Relaxed structures: Pb2SSe

In Pb2SSe, one S atom in 8 was replaced by Cl or Br. All runs used one cell of 32 atoms, in which the atoms and the lattice relaxed.

Cl substituting for S in Pb2SSe (P4/mmm), 1 in 8, relaxed in PBEsol (Quantum ESPRESSO):
32
Lattice="8.5164 0.0002 6.0253 0 8.5191 6.0256 0 -8.5187 6.025" pbc="T T T"
S 0 -4.231 3.007
Cl 0 0.001 3.005
Se 2.125 -6.385 6.02
Pb 0 -4.257 6.02
Se 2.13 -2.123 6.015
Se 6.387 -2.123 6.019
Pb 4.258 0.002 6.016
Se 2.126 2.134 6.016
Pb 0 4.262 6.014
Pb 0 0.002 6.167
S 4.259 -8.487 9.033
Pb 2.249 -6.313 9.03
S 4.261 -4.261 9.031
S 0 -4.229 9.032
Pb 6.311 -2.25 9.031
Pb 2.114 -2.154 9.031
S 0 -0.004 9.031
S 4.257 0.032 9.033
Pb 2.147 2.11 9.031
Pb 6.267 2.206 9.031
S 4.256 4.258 9.031
Pb 2.205 6.269 9.031
Pb 6.403 6.365 9.031
Pb 0 0.003 11.894
Se 6.391 -6.385 12.046
Pb 4.258 -4.256 12.043
Se 2.13 -2.123 12.044
Se 6.387 -2.122 12.04
Pb 4.258 0.003 12.041
Se 6.391 2.134 12.042
Pb 4.258 4.263 12.043
Pb 6.37 2.11 15.056

Br substituting for S in Pb2SSe (P4/mmm), 1 in 8, relaxed in PBEsol (Quantum ESPRESSO):
32
Lattice="8.5323 0.0004 6.0357 0 8.5374 6.0363 0 -8.5367 6.0352" pbc="T T T"
Se 2.116 -6.392 6.048
Pb 4.253 -4.259 6.046
Se 2.121 -2.121 6.044
Se 6.385 -2.121 6.047
Pb 4.253 0.007 6.044
Se 2.116 2.146 6.045
Se 6.389 2.145 6.049
Pb 4.253 4.278 6.047
Se 2.121 6.416 6.048
S 4.258 -8.488 9.066
Pb 6.365 -6.427 9.064
Pb 2.276 -6.308 9.064
S 4.257 -4.263 9.064
S 8.519 -4.229 9.067
Pb 6.298 -2.283 9.065
Pb 2.098 -2.161 9.065
S 4.248 0.049 9.067
Br 8.519 0.012 9.064
Pb 2.141 2.11 9.064
Pb 6.23 2.229 9.064
S 4.248 4.274 9.065
Pb 2.208 6.254 9.065
Pb 6.407 6.376 9.065
Pb 8.519 -4.261 12.086
Se 6.385 -2.12 12.079
Pb 4.253 0.008 12.079
Se 6.389 2.146 12.081
Pb 8.519 4.276 12.075
Pb 8.519 0.009 12.263
S 8.519 -4.217 15.102
S 8.519 0.003 15.1
Pb 8.519 0.01 17.937
